Relaxed structures: PdTe2O5

In PdTe2O5, one Te atom in 8 was replaced by Se or Nb. All runs used one cell of 32 atoms, in which the atoms and the lattice relaxed.

PdTe2O5 (C2/c), relaxed in r2SCAN:
{"group": "C2/c", "cell": {"a": 12.519, "b": 5.482, "c": 7.559, "beta": 110.99}, "sites": [["O", "4e", 0, 0.4163, 0.75], ["O", "8f", 0.1292, 0.2372, 0.1339], ["O", "8f", 0.1345, 0.2293, 0.5168], ["Pd", "4a", 0, 0, 0], ["Te", "8f", 0.1521, 0.4521, 0.3366]]}

Se substituting for Te in PdTe2O5 (C2/c), 1 in 8, relaxed in r2SCAN:
32
Lattice="-6.2541 -2.7641 0.0982 -3.6623 2.7203 -6.9779 2.5579 -5.5011 -7.1011" pbc="T T T"
Pd -7.331 -5.522 -13.967
O -6.064 -4.235 -13.031
Te -6.312 -3.042 -11.61
O -3.66 -1.456 -11.42
O -4.013 -4.052 -10.646
Pd -2.387 -2.767 -10.527
O -7.012 -4.256 -10.325
O -1.114 -4.031 -9.589
Te -4.706 -5.278 -9.367
O -3.022 -5.974 -8.77
O -3.001 -0.468 -8.676
Te -1.353 -5.222 -8.18
Te -7.547 -2.489 -8.085
O -4.958 -4.081 -7.947
O 0.922 -4.245 -7.155
O -5.358 -1.529 -7.08
Pd -3.722 -2.794 -6.982
O -2.068 -4.03 -6.882
O -8.195 -1.219 -6.829
O -2.492 -1.507 -5.98
Te 0.241 -3.008 -5.884
Te -6.04 -0.306 -5.789
O -4.324 -5.053 -5.243
O -4.264 0.344 -5.22
Se -2.807 -0.457 -4.691
O -6.288 -1.47 -4.355
O -0.282 -1.303 -3.665
Pd -4.98 -2.774 -3.482
O -3.381 -1.477 -3.437
O -3.677 -4.074 -2.581
Te -0.981 -2.455 -2.351
O -1.237 -1.26 -0.936

Se substituting for Te in PdTe2O5 (C2/c), 1 in 8, relaxed in PBEsol (doubtful: it relaxed to a cell whose proportions differ from the given one's by over 8%):
32
Lattice="-6.1266 -2.7608 0.1016 -3.5732 2.698 -6.8338 2.505 -5.4794 -6.9685" pbc="T T T"
O -5.88 -4.267 -12.767
Te -6.12 -3.017 -11.357
O -3.621 -1.455 -11.15
O -3.929 -4.045 -10.492
Pd -2.329 -2.763 -10.313
O -6.851 -4.25 -10.05
O -1.033 -4.02 -9.428
Te -4.647 -5.301 -9.195
O -2.953 -5.967 -8.575
O -2.929 -0.489 -8.478
Te -1.254 -5.234 -8.006
Te -7.312 -2.532 -7.917
O -4.895 -4.056 -7.78
O 0.876 -4.236 -7.06
O -5.259 -1.541 -6.983
Pd -3.594 -8.214 -6.858
Pd -3.639 -2.796 -6.835
O -1.994 -4.019 -6.688
O -7.986 -1.218 -6.655
O -2.394 -1.534 -5.86
Te 0.176 -2.961 -5.777
Te -5.987 -0.288 -5.685
O -4.229 -5.035 -5.166
O -4.167 0.339 -5.128
Se -2.716 -0.445 -4.578
O -6.208 -1.465 -4.225
O -0.278 -1.312 -3.67
Pd -4.878 -2.773 -3.418
O -3.309 -1.478 -3.302
O -3.554 -4.074 -2.577
Te -0.997 -2.474 -2.329
O -1.253 -1.227 -0.926

Se substituting for Te in PdTe2O5 (C2/c), 1 in 8, relaxed in HSE06:
32
Lattice="-6.2505 -2.8007 0.1104 -3.646 2.7497 -7.1235 2.5589 -5.5537 -7.253" pbc="T T T"
O -6.064 -4.301 -13.294
Te -6.306 -3.135 -11.871
O -3.626 -1.491 -11.655
O -4.003 -4.062 -10.802
Pd -2.375 -2.787 -10.734
O -6.99 -4.323 -10.583
O -1.128 -4.036 -9.761
Te -4.685 -5.269 -9.53
O -3.01 -5.986 -8.955
O -2.978 -0.415 -8.867
Te -1.359 -5.217 -8.363
Te -7.532 -2.454 -8.285
O -4.934 -4.115 -8.097
O 0.92 -4.311 -7.247
O -5.344 -1.568 -7.182
Pd -3.66 -8.326 -7.132
O -2.071 -4.064 -7.058
Pd -3.718 -2.832 -7.121
O -8.17 -1.207 -7.028
O -2.508 -1.55 -6.114
Te 0.25 -3.101 -5.975
Te -6.013 -0.376 -5.885
O -4.327 -5.16 -5.337
O -4.254 0.287 -5.327
Se -2.804 -0.524 -4.82
O -6.258 -1.517 -4.454
O -0.275 -1.293 -3.691
Pd -4.969 -2.81 -3.558
O -3.368 -1.526 -3.573
O -3.687 -4.098 -2.637
Te -0.966 -2.415 -2.374
O -1.211 -1.244 -0.958

Nb substituting for Te in PdTe2O5 (C2/c), 1 in 8, relaxed in r2SCAN:
32
Lattice="-5.9826 -2.6891 0.1177 -3.5669 2.8372 -6.888 2.5773 -5.5897 -6.9966" pbc="T T T"
O -5.706 -4.142 -12.967
Te -5.788 -2.958 -11.528
O -3.748 -4.032 -10.622
Pd -2.058 -2.801 -10.57
O -6.513 -4.127 -10.208
O -0.681 -4.223 -9.815
Te -4.464 -5.163 -9.239
O -7.204 -0.844 -8.878
O -2.735 -5.864 -8.789
O -3.047 -0.239 -8.839
Te -1.027 -5.233 -8.229
Te -7.432 -2.412 -7.88
O -4.624 -3.953 -7.824
O -4.974 1.303 -7.602
O 1.107 -4.192 -7.227
O -1.69 -3.843 -7.09
Pd -3.377 -2.673 -6.919
O -5.149 -1.576 -6.86
Pd -3.638 2.726 -6.801
O -8.182 -1.469 -6.335
Te 0.402 -3.029 -5.882
O -2.184 -1.406 -5.809
Te -5.834 -0.249 -5.709
O -3.925 -4.991 -5.104
O -4.188 0.149 -4.906
O 0.212 -4.308 -4.54
Nb -2.3 -0.142 -4.544
O -6.457 -1.537 -4.334
O -0.674 -0.998 -3.418
Pd -4.902 -2.578 -3.208
O -3.065 -1.384 -3.136
Te -1.354 -2.481 -2.352

Nb substituting for Te in PdTe2O5 (C2/c), 1 in 8, relaxed in PBEsol (doubtful: it relaxed to a cell whose proportions differ from the given one's by over 8%):
32
Lattice="-5.902 -2.6868 0.0928 -3.5457 2.8362 -6.7668 2.5012 -5.5505 -6.8266" pbc="T T T"
O -5.662 -4.077 -12.769
Te -5.739 -2.896 -11.292
O -3.404 -1.479 -11.17
O -3.761 -4.004 -10.446
Pd -2.082 -2.79 -10.362
O -6.482 -4.118 -9.98
O -0.683 -4.195 -9.636
Te -4.506 -5.168 -9.048
O -7.111 -0.835 -8.783
O -2.75 -5.848 -8.628
O -3.024 -0.25 -8.644
Te -1.036 -5.248 -8.033
Te -7.299 -2.418 -7.744
O -4.652 -3.957 -7.594
O -4.958 1.327 -7.414
O 1.048 -4.176 -7.098
O -1.722 -3.843 -6.867
Pd -3.379 -2.646 -6.789
O -5.114 -1.515 -6.839
Pd -3.606 2.742 -6.674
O -8.061 -1.402 -6.203
O -2.167 -1.361 -5.767
Te 0.314 -2.989 -5.74
Te -5.816 -0.182 -5.639
O -3.931 -4.951 -4.959
O -4.149 0.162 -4.841
Nb -2.275 -0.098 -4.464
O -6.373 -1.535 -4.238
O -0.666 -0.994 -3.368
Pd -4.851 -2.573 -3.159
O -3.06 -1.382 -3.074
Te -1.352 -2.509 -2.296
